Relaxed structures: YVO4

Films of YVO4 with (101) faces were cut to different thicknesses. Each has the bulk's composition, and bare surfaces. The in-plane lattice was held at the bulk's, and all atoms relaxed.

The (101) surface of YVO4 (I41/a), 4.6 Å film, relaxed in HSE06:
12
Lattice="5.0148 0 0 -2.5074 6.1407 0 0 0 16.4238" pbc="T T F"
O 1.679 2.546 6.169
O 0.196 6.012 6.203
V 2.541 1.362 6.999
Y 0.149 3.983 6.979
O 4.152 1.972 7.402
O -1.852 4.563 7.93
O 1.852 1.089 8.494
O 0.862 3.68 9.022
Y -0.149 1.67 9.445
V 2.474 4.291 9.425
O 2.312 5.781 10.221
O 3.336 3.106 10.255

The (101) surface of YVO4 (I41/a), 4.6 Å film, relaxed in PBEsol:
12
Lattice="5.0054 0 0 -2.5027 6.1024 0 0 0 16.4238" pbc="T T F"
O 1.66 2.559 6.171
O 0.187 5.98 6.176
V 2.539 1.368 6.997
Y 0.157 3.981 6.999
O 4.166 1.967 7.383
O -1.861 4.543 7.91
O 1.861 1.074 8.514
O 0.84 3.651 9.041
Y -0.157 1.637 9.425
V 2.466 4.25 9.427
O 2.315 5.739 10.247
O 3.345 3.058 10.253

The (101) surface of YVO4 (I41/a), 4.6 Å film, relaxed in r2SCAN:
12
Lattice="5.0278 0 0 -2.5139 6.1399 0 0 0 16.4238" pbc="T T F"
O 1.682 2.565 6.172
O 0.193 6.018 6.18
V 2.553 1.369 6.998
Y 0.149 3.997 6.98
O 4.178 1.971 7.391
O -1.872 4.572 7.911
O 1.872 1.08 8.513
O 0.85 3.681 9.033
Y -0.149 1.655 9.444
V 2.475 4.283 9.425
O 2.321 5.774 10.244
O 3.346 3.087 10.252

The (101) surface of YVO4 (I41/a), 4.6 Å film, relaxed in r2SCAN+rVV10:
12
Lattice="5.014 0 0 -2.507 6.1159 0 0 0 16.4238" pbc="T T F"
O 1.679 2.569 6.178
O 0.191 6.001 6.167
V 2.55 1.369 6.996
Y 0.147 3.992 6.987
O 4.176 1.964 7.384
O 3.134 4.561 7.909
O 1.88 1.068 8.515
O 0.838 3.666 9.04
Y -0.147 1.638 9.437
V 2.464 4.261 9.427
O 3.335 3.061 10.245
O 2.316 5.744 10.257

The (101) surface of YVO4 (I41/a), 9.1 Å film, relaxed in HSE06:
24
Lattice="5.0148 0 0 -2.5074 6.1407 0 0 0 20.989" pbc="T T F"
O 1.54 2.051 6.411
O 0.426 5.857 6.726
Y 0.074 3.694 6.92
O 3.015 4.754 7.195
V 2.486 1.146 7.472
O 3.937 2.048 7.837
O 1.271 3.498 8.704
V 2.543 4.651 8.782
O 1.724 0.792 8.992
O -1.118 4.115 9.65
O 1.815 5.972 9.633
Y 0 2.002 9.981
Y 0 5.716 11.008
O 1.118 3.603 11.339
O 3.2 1.746 11.356
O 0.783 0.786 11.997
V 2.472 3.067 12.207
O -1.271 4.22 12.285
O 1.078 5.67 13.152
V 0.022 0.431 13.517
O 2 2.964 13.794
Y -0.074 4.025 14.069
O -0.426 1.862 14.263
O -1.54 5.667 14.578

The (101) surface of YVO4 (I41/a), 9.1 Å film, relaxed in PBEsol:
24
Lattice="5.0054 0 0 -2.5027 6.1024 0 0 0 20.989" pbc="T T F"
O 1.515 2.082 6.452
O 0.406 5.826 6.736
Y 0.096 3.7 7.065
O 2.96 4.728 7.147
V 2.469 1.157 7.506
O 3.953 2.004 7.888
O 1.424 3.39 8.807
V 2.612 4.633 8.777
O 1.688 0.724 9.017
O -0.922 4.109 9.497
O 1.83 5.902 9.693
Y 0.013 1.969 10.01
Y -0.013 5.702 10.979
O 3.176 1.768 11.296
O 0.922 3.561 11.492
O 0.815 0.843 11.972
V 2.393 3.037 12.212
O -1.424 4.28 12.182
O 1.053 5.666 13.101
V 0.034 0.411 13.483
O 2.046 2.942 13.842
Y -0.096 3.97 13.924
O -0.406 1.844 14.253
O -1.515 5.588 14.537

The (101) surface of YVO4 (I41/a), 9.1 Å film, relaxed in r2SCAN:
24
Lattice="5.0278 0 0 -2.5139 6.1399 0 0 0 20.989" pbc="T T F"
O 1.545 2.043 6.403
O 0.452 5.841 6.735
Y 0.088 3.687 6.929
O 3.029 4.752 7.163
V 2.496 1.139 7.483
O 3.956 2.041 7.853
O 1.319 3.463 8.713
V 2.571 4.651 8.769
O 1.719 0.765 9.005
O -1.076 4.115 9.62
O 1.819 5.964 9.639
Y 0.004 2 9.99
Y -0.004 5.718 10.999
O 3.209 1.754 11.35
O 1.076 3.602 11.369
O 0.795 0.812 11.984
V 2.457 3.066 12.22
O -1.319 4.254 12.276
O 1.072 5.677 13.136
V 0.018 0.438 13.506
O 1.999 2.965 13.826
Y -0.088 4.031 14.06
O -0.452 1.876 14.254
O -1.545 5.675 14.586

The (101) surface of YVO4 (I41/a), 9.1 Å film, relaxed in r2SCAN+rVV10:
24
Lattice="5.014 0 0 -2.507 6.1159 0 0 0 20.989" pbc="T T F"
O 1.543 2.029 6.409
O 0.466 5.814 6.749
Y 0.096 3.668 6.947
O 3.022 4.734 7.155
V 2.492 1.131 7.494
O 3.951 2.026 7.868
O 1.343 3.433 8.725
V 2.578 4.635 8.767
O 1.709 0.744 9.009
O -1.045 4.099 9.604
O 1.817 5.933 9.651
Y 0.008 1.99 9.996
Y -0.008 5.698 10.993
O 3.197 1.754 11.338
O 1.045 3.588 11.385
O 0.798 0.827 11.98
V 2.436 3.052 12.222
O -1.343 4.255 12.264
O 1.062 5.661 13.121
V 0.015 0.44 13.495
O 1.992 2.954 13.834
Y -0.096 4.019 14.042
O -0.466 1.873 14.24
O -1.543 5.659 14.58

The (101) surface of YVO4 (I41/a), 13.7 Å film, relaxed in HSE06:
36
Lattice="5.0148 0 0 -2.5074 6.1407 0 0 0 25.5541" pbc="T T F"
O 1.542 2.089 6.353
O 0.426 5.888 6.654
Y 0.073 3.723 6.841
O 3.046 4.787 7.254
V 2.481 1.172 7.418
O 3.923 2.096 7.79
O 1.208 3.539 8.644
V 2.512 4.657 8.813
O 1.718 0.833 8.929
O 1.761 6.001 9.582
O -1.182 4.13 9.762
Y -0.013 2.032 9.912
Y 0.011 5.669 11.052
O 1.253 3.635 11.236
O 3.207 1.755 11.402
O 0.723 0.833 11.794
V 2.508 3.089 12.227
O -1.232 4.191 12.488
O 1.232 5.593 13.066
V -0.001 0.554 13.327
O 1.785 2.811 13.76
O -0.7 1.888 14.152
O 1.255 0.009 14.318
Y -0.011 4.115 14.502
Y 2.52 1.611 15.642
O 1.182 5.654 15.792
O 3.254 3.783 15.972
O 0.79 2.81 16.625
V 2.503 5.127 16.741
O 1.299 0.104 16.91
O 3.599 1.548 17.765
V 0.027 2.471 18.136
O 1.968 4.997 18.3
Y -0.073 6.061 18.714
O -0.426 3.896 18.9
O 0.966 1.554 19.201

The (101) surface of YVO4 (I41/a), 13.7 Å film, relaxed in PBEsol:
36
Lattice="5.0054 0 0 -2.5027 6.1024 0 0 0 25.5541" pbc="T T F"
O 1.536 2.042 6.366
O 0.468 5.82 6.689
Y 0.091 3.676 6.859
O -1.937 4.746 7.231
V 2.483 1.143 7.459
O 3.926 2.077 7.828
O 1.239 3.472 8.649
V 2.531 4.619 8.811
O 1.711 0.778 8.98
O 1.755 5.96 9.586
O -1.148 4.085 9.771
Y -0.004 2.012 9.931
Y 0.013 5.63 11.047
O 1.244 3.614 11.221
O 3.22 1.726 11.405
O 0.738 0.832 11.786
V 2.505 3.069 12.23
O -1.221 4.185 12.49
O 1.221 5.538 13.064
V -0.003 0.552 13.324
O 1.764 2.789 13.768
O -0.717 1.895 14.149
O 1.259 0.007 14.333
Y -0.013 4.093 14.507
Y 2.506 1.609 15.623
O 1.148 5.638 15.783
O 3.251 3.763 15.968
O 0.792 2.842 16.574
V 2.474 5.104 16.743
O 1.264 0.149 16.905
O 3.582 1.543 17.727
V 0.02 2.478 18.095
O 1.937 4.977 18.323
Y -0.091 6.047 18.695
O -0.468 3.903 18.865
O 0.967 1.579 19.188

The (101) surface of YVO4 (I41/a), 13.7 Å film, relaxed in r2SCAN:
36
Lattice="5.0278 0 0 -2.5139 6.1399 0 0 0 25.5541" pbc="T T F"
O 1.546 2.056 6.343
O 0.464 5.863 6.665
Y 0.083 3.703 6.822
O -1.953 4.779 7.221
V 2.495 1.151 7.431
O 3.938 2.09 7.799
O 1.231 3.512 8.627
V 2.531 4.65 8.796
O 1.723 0.799 8.953
O 1.765 5.996 9.572
O -1.173 4.116 9.758
Y -0.007 2.029 9.916
Y 0.01 5.665 11.041
O 1.252 3.634 11.219
O 3.227 1.746 11.401
O 0.735 0.836 11.79
V 2.515 3.09 12.225
O -1.232 4.204 12.489
O 1.232 5.579 13.065
V -0.001 0.553 13.329
O 1.779 2.807 13.765
O -0.713 1.897 14.153
O 1.262 0.009 14.336
Y -0.01 4.117 14.513
Y 2.52 1.614 15.638
O 1.173 5.666 15.796
O 3.263 3.786 15.982
O 0.791 2.844 16.601
V 2.497 5.133 16.758
O 1.283 0.131 16.927
O 3.604 1.552 17.755
V 0.019 2.491 18.123
O 1.953 5.004 18.333
Y -0.083 6.08 18.732
O -0.464 3.92 18.889
O 0.968 1.587 19.211

The (101) surface of YVO4 (I41/a), 13.7 Å film, relaxed in r2SCAN+rVV10:
36
Lattice="5.014 0 0 -2.507 6.1159 0 0 0 25.5541" pbc="T T F"
O 1.543 2.033 6.353
O 0.484 5.833 6.686
Y 0.088 3.681 6.829
O -1.94 4.764 7.223
V 2.491 1.14 7.45
O 3.928 2.083 7.818
O 1.238 3.488 8.632
V 2.53 4.633 8.799
O 1.717 0.781 8.97
O 1.758 5.973 9.577
O -1.165 4.097 9.765
Y -0.004 2.022 9.925
Y 0.01 5.642 11.044
O 1.247 3.62 11.217
O 3.224 1.736 11.406
O 0.737 0.835 11.791
V 2.508 3.078 12.226
O -1.229 4.194 12.49
O 1.229 5.55 13.064
V -0.001 0.551 13.328
O 1.77 2.793 13.763
O -0.717 1.893 14.148
O 1.26 0.008 14.337
Y -0.01 4.102 14.51
Y 2.511 1.607 15.629
O 1.165 5.648 15.789
O 3.256 3.772 15.977
O 0.79 2.847 16.585
V 2.484 5.111 16.755
O 1.269 0.141 16.922
O 3.593 1.546 17.736
V 0.016 2.489 18.104
O 1.94 4.981 18.331
Y -0.088 6.064 18.725
O -0.484 3.912 18.868
O 0.964 1.595 19.201
